Relaxed structures: Al6WO12

In Al6WO12, a fraction x of the Al atoms was replaced by In. Every composition used one cell of 19 atoms with 6 of these sites, and the atoms and the lattice relaxed.

Al6WO12 (R-3), relaxed in r2SCAN (VASP):
{"group": "R-3", "cell": {"a": 8.607, "c": 8.039}, "sites": [["Al", "18f", 0.0169, 0.779, 0.6346], ["O", "18f", 0.0002, 0.8143, 0.8702], ["O", "18f", 0.01, 0.8036, 0.3861], ["W", "3a", 0, 0, 0]]}

Al4In2WO12 (P1), relaxed in PBEsol (VASP):
19
Lattice="4.6894 2.6224 2.9959 -4.4083 2.4707 2.6833 0.0089 -5.0538 2.8023" pbc="T T T"
Al -0.737 -2.033 2.866
Al 1.939 0.081 2.903
W 4.615 2.604 3.01
Al -0.972 1.637 3.083
O 0.957 1.537 3.242
O -1.577 -0.192 3.258
O 0.985 -1.416 3.408
O -2.722 2.565 3.671
O -0.796 -3.632 3.946
O 4.133 1.346 4.195
O -3.89 -0.996 4.527
O 1.092 3.916 4.481
O 2.96 -2.464 4.896
O 2.21 0.047 5.112
O -0.938 1.686 5.084
O -0.492 -1.687 5.393
Al 1.329 -1.591 5.405
In -1.956 -0.331 5.421
In 1.16 1.898 5.429

Al3In3WO12 (R3), relaxed in r2SCAN (VASP):
{"group": "R3", "cell": {"a": 9.259, "c": 8.424}, "sites": [["Al", "9b", 0.0114, 0.7967, 0.6482], ["In", "9b", 0.1191, 0.4145, 0.0225], ["O", "9b", 0.0244, 0.7753, 0.4073], ["O", "9b", 0.043, 0.858, 0.8624], ["O", "9b", 0.1531, 0.4756, 0.2772], ["O", "9b", 0.1663, 0.4909, 0.7874], ["W", "3a", 0, 0, 0.9848]]}

Al3In3WO12 (R3), relaxed in PBEsol (VASP):
{"group": "R3", "cell": {"a": 9.245, "c": 8.434}, "sites": [["Al", "9b", 0.0129, 0.7955, 0.6474], ["In", "9b", 0.1184, 0.4153, 0.0228], ["O", "9b", 0.0237, 0.7764, 0.4069], ["O", "9b", 0.0402, 0.8552, 0.8629], ["O", "9b", 0.1526, 0.4748, 0.2778], ["O", "9b", 0.1661, 0.4905, 0.7871], ["W", "3a", 0, 0, 0.985]]}

AlIn5WO12 (P1), relaxed in r2SCAN (VASP):
19
Lattice="4.8237 2.6642 3.0105 -4.8348 2.7686 2.9311 0.0852 -5.2901 2.8383" pbc="T T T"
In -0.844 -1.997 3.101
In 2.244 0.29 3.123
In -1.318 1.786 3.166
O -1.98 -0.155 3.433
O 1.011 1.986 3.387
O 1.187 -1.612 3.65
O -0.764 -3.993 3.947
O -3.128 2.9 3.91
O 4.178 1.221 4.065
O -4.122 -1.019 4.741
O 0.935 4.162 4.74
O 3.385 -2.81 4.759
O -1.109 1.686 5.331
O -0.704 -1.555 5.364
O 1.97 0.08 5.372
In 0.94 2.064 5.628
Al 1.105 -1.511 5.66
In -2.283 -0.215 5.694
W 0.038 0.119 8.724

AlIn5WO12 (P1), relaxed in PBEsol (VASP):
19
Lattice="4.8197 2.6709 3.0077 -4.8167 2.756 2.923 0.0758 -5.2953 2.8432" pbc="T T T"
In -0.843 -2.01 3.1
In 2.241 0.282 3.122
In -1.308 1.781 3.167
O -1.976 -0.164 3.435
O 1.014 1.974 3.391
O 1.183 -1.612 3.644
O -3.11 2.895 3.898
O -0.767 -4 3.959
O 4.171 1.229 4.061
O -4.118 -1.029 4.739
O 0.933 4.163 4.724
O 3.351 -2.775 4.768
O -1.099 1.671 5.327
O -0.697 -1.569 5.358
O 1.98 0.079 5.365
In 0.946 2.06 5.626
Al 1.125 -1.529 5.651
In -2.277 -0.236 5.687
W 0.039 0.107 8.717
